Relaxed structures: CuCr4FeS8

In CuCr4FeS8, every Cr atom was replaced by Mn, Ni or Rh. Each began in the structure of CuCr4FeS8, and the atoms and the lattice relaxed within its symmetry.

CuCr4FeS8 (F-43m), spin-polarized, relaxed in PBEsol (VASP):
{"group": "F-43m", "cell": {"a": 9.697}, "sites": [["Cr", "16e", 0.1245, 0.1245, 0.3755], ["Cu", "4d", 0.25, 0.25, 0.75], ["Fe", "4a", 0, 0, 0], ["S", "16e", 0.1168, 0.1168, 0.6168], ["S", "16e", 0.1315, 0.1315, 0.1315]]}

CuRh4FeS8 (F-43m), spin-polarized, relaxed in PBEsol (VASP):
{"group": "F-43m", "cell": {"a": 9.709}, "sites": [["Cu", "4d", 0.25, 0.25, 0.75], ["Fe", "4a", 0, 0, 0], ["Rh", "16e", 0.1247, 0.1247, 0.3753], ["S", "16e", 0.1154, 0.1154, 0.6154], ["S", "16e", 0.1318, 0.1318, 0.1318]]}

CuNi4FeS8 (F-43m), held on the lattice of CuCr4FeS8, spin-polarized, relaxed in PBEsol (VASP):
{"group": "F-43m", "cell": {"a": 9.697}, "sites": [["Cu", "4d", 0.25, 0.25, 0.75], ["Fe", "4a", 0, 0, 0], ["Ni", "16e", 0.1245, 0.1245, 0.3755], ["S", "16e", 0.1122, 0.1122, 0.6122], ["S", "16e", 0.1339, 0.1339, 0.1339]]}
